Relaxed structures: Sn7Si5

A uniaxial stress strained Sn7Si5 along [11-20]. Positive strain is tensile. The atoms and the rest of the lattice relaxed, so that the only stress is the imposed one.

Sn7Si5 (P3m1), -2.4% uniaxial strain along [11-20], relaxed in PBEsol (VASP):
{"group": "Cm", "cell": {"a": 7.435, "b": 4.147, "c": 21.538, "beta": 90.06}, "sites": [["Si", "2a", 0.0014, 0, 0.9983], ["Si", "2a", 0.0018, 0, 0.6983], ["Si", "2a", 0.003, 0, 0.8084], ["Si", "2a", 0.3312, 0, 0.9706], ["Si", "2a", 0.3315, 0, 0.6701], ["Sn", "2a", 0.0022, 0, 0.3626], ["Sn", "2a", 0.0026, 0, 0.4919], ["Sn", "2a", 0.0031, 0, 0.1191], ["Sn", "2a", 0.3301, 0, 0.3057], ["Sn", "2a", 0.3303, 0, 0.5495], ["Sn", "2a", 0.3307, 0, 0.1765], ["Sn", "2a", 0.3322, 0, 0.8491]]}

Sn7Si5 (P3m1), -1.2% uniaxial strain along [11-20], relaxed in PBEsol (VASP):
{"group": "Cm", "cell": {"a": 7.401, "b": 4.198, "c": 21.496, "beta": 90.02}, "sites": [["Si", "2a", 0.0007, 0, 0.9988], ["Si", "2a", 0.0012, 0, 0.6981], ["Si", "2a", 0.0017, 0, 0.8085], ["Si", "2a", 0.332, 0, 0.9708], ["Si", "2a", 0.3324, 0, 0.6697], ["Sn", "2a", 0.001, 0, 0.3623], ["Sn", "2a", 0.0014, 0, 0.1198], ["Sn", "2a", 0.0014, 0, 0.4919], ["Sn", "2a", 0.3317, 0, 0.306], ["Sn", "2a", 0.3318, 0, 0.1765], ["Sn", "2a", 0.3319, 0, 0.5488], ["Sn", "2a", 0.3328, 0, 0.8489]]}

Sn7Si5 (P3m1), +1.2% uniaxial strain along [11-20], relaxed in PBEsol (VASP):
{"group": "Cm", "cell": {"a": 7.315, "b": 4.3, "c": 21.43, "beta": 90.0}, "sites": [["Si", "2a", 0.0008, 0, 0.9989], ["Si", "2a", 0.0013, 0, 0.6979], ["Si", "2a", 0.0018, 0, 0.8087], ["Si", "2a", 0.1652, 0.5, 0.971], ["Si", "2a", 0.1657, 0.5, 0.6696], ["Sn", "2a", 0.0011, 0, 0.362], ["Sn", "2a", 0.0013, 0, 0.1203], ["Sn", "2a", 0.0014, 0, 0.4921], ["Sn", "2a", 0.165, 0.5, 0.3063], ["Sn", "2a", 0.1651, 0.5, 0.1763], ["Sn", "2a", 0.1653, 0.5, 0.5482], ["Sn", "2a", 0.1661, 0.5, 0.8487]]}

Sn7Si5 (P3m1), +2.4% uniaxial strain along [11-20], relaxed in PBEsol (VASP):
{"group": "Cm", "cell": {"a": 7.274, "b": 4.351, "c": 21.392, "beta": 90.03}, "sites": [["Si", "2a", 0.0017, 0, 0.9989], ["Si", "2a", 0.0022, 0, 0.6978], ["Si", "2a", 0.0034, 0, 0.8088], ["Si", "2a", 0.1641, 0.5, 0.9712], ["Si", "2a", 0.1646, 0.5, 0.6695], ["Sn", "2a", 0.0022, 0, 0.3618], ["Sn", "2a", 0.0026, 0, 0.1206], ["Sn", "2a", 0.0029, 0, 0.4922], ["Sn", "2a", 0.1633, 0.5, 0.3065], ["Sn", "2a", 0.1635, 0.5, 0.1762], ["Sn", "2a", 0.1638, 0.5, 0.548], ["Sn", "2a", 0.1656, 0.5, 0.8486]]}

Sn7Si5 (P3m1), +2.4% uniaxial strain along [11-20], other dimensions held, relaxed in PBEsol (VASP):
{"group": "Cm", "cell": {"a": 7.359, "b": 4.351, "c": 21.464, "beta": 90.0}, "sites": [["Si", "2a", 0.0009, 0, 0.9992], ["Si", "2a", 0.0016, 0, 0.6978], ["Si", "2a", 0.0023, 0, 0.8088], ["Si", "2a", 0.1649, 0.5, 0.9711], ["Si", "2a", 0.1655, 0.5, 0.6693], ["Sn", "2a", 0.0014, 0, 0.121], ["Sn", "2a", 0.0014, 0, 0.3617], ["Sn", "2a", 0.002, 0, 0.4922], ["Sn", "2a", 0.1644, 0.5, 0.1761], ["Sn", "2a", 0.1645, 0.5, 0.3067], ["Sn", "2a", 0.165, 0.5, 0.5476], ["Sn", "2a", 0.166, 0.5, 0.8484]]}
